Crystal record: Re3FePdNi3 (P4mm)

Re3FePdNi3 was derived from Mn3FePdNi3 (Pmm2; itself made from NiMn by substitution) by replacing Mn by Co, then replacing Co by Re.

Method
We optimised the atoms and lattice with plane-wave PBEsol in our DFT code, keeping the symmetry. We then ran r2SCAN (VASP) on the result. For comparison we relaxed it with the hybrid HSE06 (our DFT code) and the machine-learned potential SevenNet-l3i5.

Computing times, on virtual CPUs of a shared AMD EPYC server
Method | k-points | One run
PBEsol (our DFT code) | 16×16×3 | 2.8 min on 2 CPUs
r2SCAN (VASP) | 16×16×3 | not given
SCAN+rVV10 (VASP) | 16×16×3 | not given
HSE06 (our DFT code) | 13×13×3 | 2.4 min on 16 CPUs
SevenNet-l3i5 | n/a | under 1 s on 1 CPU
PBEsol+DMFT (w2dynamics) | 16×16×4 | not given
One run is the wall time to compute the 8-atom cell from scratch, at fixed geometry with those k-points, plus any analysis of its bands, orbitals and charges, which differs between methods. DMFT's k-points and times are for primitive cells, which can have fewer atoms, and one run covers its bands and all the iterations of its loop.

HSE06 tends to make a metal's bands too wide and its moments too large, so a GGA is often nearer to measurement. The density of states is a broadened average over interpolated bands, and can be 20% or more from the value at the Fermi level itself. Bulk Re3FePdNi3 was computed with parallel spins. At its relaxed geometry under PBEsol, the lower of two antiparallel starts ends within 15 meV per magnetic atom, so the true order is left open.

Structure
The crystal is tetragonal (P4mm). Its primitive cell in fractional coordinates:
a, b, c = 2.59, 2.59, 14.995 Å; α, β, γ = 90°, 90°, 90°
Re 0 0 0.0034
Re 0 0 0.2531
Re 0 0 0.755
Fe 0 0 0.4888
Ni 0.5 0.5 0.1282
Ni 0.5 0.5 0.3757
Ni 0.5 0.5 0.8783
Pd 0.5 0.5 0.6175

Stability
At 0 K, SevenNet-l3i5 finds no imaginary vibration at the zone centre. In PBEsol it is unstable against its elements.

Properties
Formation energy (eV/atom): PBEsol gives 0.066, SevenNet-l3i5 gives 0.069
Spin moment per atom (μB): PBEsol gives 0.40, HSE06 gives 0.60, r2SCAN gives 0.49
Volume per atom (Å³): PBEsol gives 12.57, SevenNet-l3i5 gives 13.20
Bulk modulus (GPa): SevenNet-l3i5 gives 292
Density of states at E_F (states/eV per atom): PBEsol gives 1.01, HSE06 gives 0.44, r2SCAN gives 0.90

It has no band gap in PBEsol, and the states at the Fermi level are mainly Ni d and Re d. It has none in HSE06 either. Dynamical mean-field theory (PBEsol+DMFT in w2dynamics; U = 6.6 eV and J = 0.82 eV on Fe d; U = 8.5 eV and J = 0.93 eV on Ni d; U = 5.1 eV and J = 0.7 eV on Pd d) describes the paramagnet at 600 K. Such results depend on U and J. The paramagnet is a bad metal, in which d electrons of Fe scatter too strongly to form quasiparticles, so it has no mass enhancement. It has unscreened d moments of up to 2.6 μB.